Orthorhombic CaVPd from first principles

The starting structure is that of CaPdAl (Pbcm), with Al replaced by V.

VASP relaxed the atoms and the lattice in PBE, with PBE PAW potentials (Ca_pv, V_pv, Pd), a 520 eV cutoff, Gaussian smearing of 0.1 eV and 5×3×2 k-points along the computed cell's own vectors. The spins are collinear and spin–orbit coupling is left out, so no moment has an orbital part. An atom's moment is the part within a sphere round it, so the atoms' moments needn't add up to the cell's. In a test, such moments on V to Ni lay typically 0.2 to 0.4 μB from measured ordered moments. In a test, a search of spin orders like the one below ended with antiparallel spins for three in four known antiferromagnets, and with parallel ones for seven in eight ferromagnets.

Computing times, on virtual CPUs of a shared server
Method | k-points | Work | Runs | Total CPU time
PBE (VASP) | 5×3×2 | 1 cell of 24 atoms, relaxed | 11 | 6.4 h
A total includes any relaxation, mostly from another method's geometry, and further runs for band edges, spin states, other properties or references, whose cells and meshes can differ.

The PBE formation energy is against the pure elements, each relaxed by the same method, and has no fitted corrections. In a test on known compounds, such values lay typically 0.05 eV per atom from measured enthalpies, and over 0.18 in one case of ten. It doesn't show whether the crystal is stable against other compounds.

The crystal is orthorhombic (Pbcm). Its 24-atom cell in fractional coordinates:
a, b, c = 5.157, 8.291, 11.859 Å; α, β, γ = 90°, 90°, 90°
Ca 0.75 0.3972 0.8175
Ca 0.25 0.6028 0.6825
Ca 0.25 0.1028 0.8175
Ca 0.75 0.8972 0.6825
Ca 0.75 0.3972 0.3175
Ca 0.25 0.6028 0.1825
Ca 0.25 0.1028 0.3175
Ca 0.75 0.8972 0.1825
V 0 0.75 0.9384
V 0.5 0.75 0.9384
V 0.5 0.25 0.5616
V 0 0.25 0.5616
V 0 0.75 0.4384
V 0.5 0.75 0.4384
V 0.5 0.25 0.0616
V 0 0.25 0.0616
Pd 0.75 0.0286 0.9412
Pd 0.75 0.5286 0.5588
Pd 0.25 0.4714 0.9412
Pd 0.25 0.9714 0.5588
Pd 0.75 0.0286 0.4412
Pd 0.75 0.5286 0.0588
Pd 0.25 0.4714 0.4412
Pd 0.25 0.9714 0.0588

Spin moments in μB, in the same order of atoms:
PBE: 0.00 0.00 0.00 0.00 0.00 0.00 0.00 0.00 1.65 −1.65 −1.65 1.65 −1.65 1.65 1.65 −1.65 0.00 0.00 0.00 0.00 0.00 0.00 0.00 0.00

Property | Method and value
Net spin moment of the 24-atom cell | PBE gives 0.00 μB
Formation energy | PBE gives −0.117 eV/atom
Volume | PBE gives 21.13 Å³ per atom

In PBE the state given has antiparallel spins that cancel, and no gap or one of under 0.1 eV. Its spins started with sizes of 2.5 μB on V. The cell was doubled to hold this order. The crystal was first relaxed from a start with parallel spins, and two other patterns of signs were then tried at that geometry. The lower lay 42 meV per atom of V below the first state, so it was relaxed in its turn and is the one given. The first had parallel spins, with a net moment of 5.57 μB for this cell. An order that wasn't tried may lie lower. The relaxation kept the symmetry of the atoms and their starting spins. Any distortions of under 0.02 Å were then averaged out.